Relaxed structures: Mg5Pt6In

Films of Mg5Pt6In with (001) faces were cut to different thicknesses. Each has the bulk's composition, and bare surfaces. Indices refer to the conventional cell of the ordered crystal (Immm). On the tetragonal axes of the simpler crystal in which Mg and In aren't told apart, (001) is of the type {110}. The in-plane lattice was held at the bulk's, and all atoms relaxed.

Mg5Pt6In (Immm), relaxed in PBEsol (VASP):
{"group": "Immm", "cell": {"a": 4.18, "b": 7.179, "c": 12.525}, "sites": [["In", "2d", 0, 0.5, 0], ["Mg", "2a", 0, 0, 0], ["Mg", "4i", 0, 0, 0.3319], ["Mg", "4j", 0, 0.5, 0.3332], ["Pt", "4h", 0, 0.2544, 0.5], ["Pt", "8l", 0, 0.248, 0.168]]}

Mg5Pt6In (Immm), relaxed in optPBE-vdW (VASP):
{"group": "Immm", "cell": {"a": 4.26, "b": 7.211, "c": 12.783}, "sites": [["In", "2d", 0, 0.5, 0], ["Mg", "2a", 0, 0, 0], ["Mg", "4i", 0, 0, 0.3324], ["Mg", "4j", 0, 0.5, 0.3327], ["Pt", "4h", 0, 0.2573, 0.5], ["Pt", "8l", 0, 0.2467, 0.1685]]}

The (001) surface of Mg5Pt6In (Immm), 6.3 Å film, relaxed in r2SCAN (VASP):
12
Lattice="7.1295 0 0 0 4.2083 0 0 0 17.2112" pbc="T T F"
Mg 0 0 6.325
Mg 3.565 0 6.304
Pt 1.848 2.104 6.64
Pt 5.282 2.104 6.64
Pt 1.835 0 8.606
Pt 5.294 0 8.606
In 0 2.104 8.606
Mg 3.565 2.104 8.606
Pt 1.848 2.104 10.571
Pt 5.282 2.104 10.571
Mg 0 0 10.886
Mg 3.565 0 10.908

The (001) surface of Mg5Pt6In (Immm), 6.3 Å film, relaxed in PBEsol (VASP):
12
Lattice="7.1793 0 0 0 4.1795 0 0 0 17.2112" pbc="T T F"
Mg 0 0 6.325
Mg 3.59 0 6.307
Pt 1.853 2.09 6.667
Pt 5.327 2.09 6.667
Pt 1.839 0 8.606
Pt 5.34 0 8.606
In 0 2.09 8.606
Mg 3.59 2.09 8.606
Pt 1.853 2.09 10.544
Pt 5.327 2.09 10.544
Mg 0 0 10.887
Mg 3.59 0 10.904

The (001) surface of Mg5Pt6In (Immm), 6.3 Å film, relaxed in optPBE-vdW (VASP):
12
Lattice="7.2103 0 0 0 4.2599 0 0 0 17.2112" pbc="T T F"
Mg 0 0 6.289
Mg 3.605 0 6.273
Pt 1.866 2.13 6.602
Pt 5.344 2.13 6.602
Pt 1.863 0 8.606
Pt 5.347 0 8.606
In 0 2.13 8.606
Mg 3.605 2.13 8.606
Pt 1.866 2.13 10.609
Pt 5.344 2.13 10.609
Mg 0 0 10.923
Mg 3.605 0 10.938

The (001) surface of Mg5Pt6In (Immm), 12.5 Å film, relaxed in r2SCAN (VASP):
24
Lattice="7.1295 0 0 0 4.2083 0 0 0 23.4732" pbc="T T F"
Mg 3.565 0 6.237
Mg 0 0 6.263
Pt 1.87 2.104 6.608
Pt 5.259 2.104 6.608
Pt 1.831 0 8.596
Pt 5.299 0 8.596
In 0 2.104 8.555
Mg 3.565 2.104 8.606
Mg 0 0 10.689
Mg 3.565 0 10.696
Pt 1.797 2.104 10.704
Pt 5.333 2.104 10.704
Pt 1.768 0 12.769
Pt 5.362 0 12.769
Mg 0 2.104 12.778
Mg 3.565 2.104 12.785
Mg 0 0 14.868
In 3.565 0 14.918
Pt 1.734 2.104 14.878
Pt 5.396 2.104 14.878
Pt 1.694 0 16.865
Pt 5.435 0 16.865
Mg 0 2.104 17.236
Mg 3.565 2.104 17.21

The (001) surface of Mg5Pt6In (Immm), 12.5 Å film, relaxed in PBEsol (VASP):
24
Lattice="7.1793 0 0 0 4.1795 0 0 0 23.4732" pbc="T T F"
Mg 0 0 6.308
Mg 3.59 0 6.286
Pt 1.871 2.09 6.668
Pt 5.308 2.09 6.668
Pt 1.834 0 8.617
Pt 5.345 0 8.617
In 0 2.09 8.597
Mg 3.59 2.09 8.641
Mg 0 0 10.703
Mg 3.59 0 10.702
Pt 1.805 2.09 10.712
Pt 5.375 2.09 10.712
Pt 1.785 0 12.761
Pt 5.394 0 12.761
Mg 0 2.09 12.772
Mg 3.59 2.09 12.771
Mg 0 0 14.833
In 3.59 0 14.877
Pt 1.755 2.09 14.856
Pt 5.424 2.09 14.856
Pt 1.718 0 16.805
Pt 5.461 0 16.805
Mg 0 2.09 17.188
Mg 3.59 2.09 17.165

The (001) surface of Mg5Pt6In (Immm), 12.5 Å film, relaxed in optPBE-vdW (VASP):
24
Lattice="7.2103 0 0 0 4.2599 0 0 0 23.4732" pbc="T T F"
Mg 0 0 6.184
Mg 3.605 0 6.171
Pt 1.883 2.13 6.527
Pt 5.327 2.13 6.527
In 0 2.13 8.512
Pt 1.86 0 8.564
Pt 5.35 0 8.564
Mg 3.605 2.13 8.557
Mg 0 0 10.671
Mg 3.605 0 10.684
Pt 1.821 2.13 10.697
Pt 5.389 2.13 10.697
Pt 1.784 0 12.776
Pt 5.426 0 12.776
Mg 0 2.13 12.789
Mg 3.605 2.13 12.802
Mg 0 0 14.916
Pt 1.745 2.13 14.909
Pt 5.465 2.13 14.909
In 3.605 0 14.961
Pt 1.722 0 16.946
Pt 5.488 0 16.946
Mg 0 2.13 17.303
Mg 3.605 2.13 17.289

The (001) surface of Mg5Pt6In (Immm), 18.8 Å film, relaxed in r2SCAN (VASP):
36
Lattice="7.1295 0 0 0 4.2083 0 0 0 29.7352" pbc="T T F"
Mg 0 0 6.245
Mg 3.565 0 6.206
Pt 1.882 2.104 6.591
Pt 5.248 2.104 6.591
In 0 2.104 8.528
Pt 1.83 0 8.567
Pt 5.3 0 8.567
Mg 3.565 2.104 8.594
Mg 0 0 10.659
Mg 3.565 0 10.67
Pt 1.792 2.104 10.684
Pt 5.338 2.104 10.684
Pt 1.759 0 12.745
Pt 5.37 0 12.745
Mg 3.565 2.104 12.747
Mg 0 2.104 12.759
Mg 0 0 14.868
In 3.565 0 14.868
Pt 1.739 2.104 14.868
Pt 5.391 2.104 14.868
Pt 1.759 0 16.99
Pt 5.37 0 16.99
Mg 0 2.104 16.976
Mg 3.565 2.104 16.989
Mg 0 0 19.076
Mg 3.565 0 19.065
Pt 1.792 2.104 19.052
Pt 5.338 2.104 19.052
Mg 3.565 2.104 21.141
Pt 1.83 0 21.169
Pt 5.3 0 21.169
In 0 2.104 21.208
Pt 1.882 2.104 23.144
Pt 5.248 2.104 23.144
Mg 0 0 23.491
Mg 3.565 0 23.529

The (001) surface of Mg5Pt6In (Immm), 18.8 Å film, relaxed in PBEsol (VASP):
36
Lattice="7.1793 0 0 0 4.1795 0 0 0 29.7352" pbc="T T F"
Mg 0 0 6.305
Mg 3.59 0 6.278
Pt 1.878 2.09 6.673
Pt 5.301 2.09 6.673
Pt 1.833 0 8.61
Pt 5.347 0 8.61
In 0 2.09 8.593
Mg 3.59 2.09 8.647
Mg 0 0 10.698
Mg 3.59 0 10.7
Pt 1.802 2.09 10.716
Pt 5.378 2.09 10.716
Pt 1.778 0 12.764
Pt 5.401 0 12.764
Mg 0 2.09 12.78
Mg 3.59 2.09 12.762
Mg 0 0 14.868
In 3.59 0 14.868
Pt 1.764 2.09 14.868
Pt 5.416 2.09 14.868
Pt 1.778 0 16.971
Pt 5.401 0 16.971
Mg 0 2.09 16.955
Mg 3.59 2.09 16.974
Mg 0 0 19.037
Mg 3.59 0 19.035
Pt 1.802 2.09 19.019
Pt 5.378 2.09 19.019
Pt 1.833 0 21.125
Pt 5.347 0 21.125
In 0 2.09 21.142
Mg 3.59 2.09 21.088
Pt 1.878 2.09 23.063
Pt 5.301 2.09 23.063
Mg 0 0 23.43
Mg 3.59 0 23.457

The (001) surface of Mg5Pt6In (Immm), 18.8 Å film, relaxed in optPBE-vdW (VASP):
36
Lattice="7.2103 0 0 0 4.2599 0 0 0 29.7352" pbc="T T F"
Mg 0 0 6.124
Mg 3.605 0 6.102
Pt 1.89 2.13 6.47
Pt 5.321 2.13 6.47
In 0 2.13 8.449
Pt 1.858 0 8.496
Pt 5.353 0 8.496
Mg 3.605 2.13 8.502
Mg 0 0 10.604
Mg 3.605 0 10.618
Pt 1.818 2.13 10.638
Pt 5.392 2.13 10.638
Pt 1.777 0 12.715
Pt 5.434 0 12.715
Mg 0 2.13 12.731
Mg 3.605 2.13 12.725
Mg 0 0 14.868
In 3.605 0 14.868
Pt 1.752 2.13 14.868
Pt 5.459 2.13 14.868
Pt 1.777 0 17.02
Pt 5.434 0 17.02
Mg 0 2.13 17.004
Mg 3.605 2.13 17.011
Mg 0 0 19.131
Mg 3.605 0 19.117
Pt 1.818 2.13 19.097
Pt 5.392 2.13 19.097
Pt 1.858 0 21.239
Pt 5.353 0 21.239
Mg 3.605 2.13 21.233
In 0 2.13 21.286
Pt 1.89 2.13 23.265
Pt 5.321 2.13 23.265
Mg 0 0 23.611
Mg 3.605 0 23.633
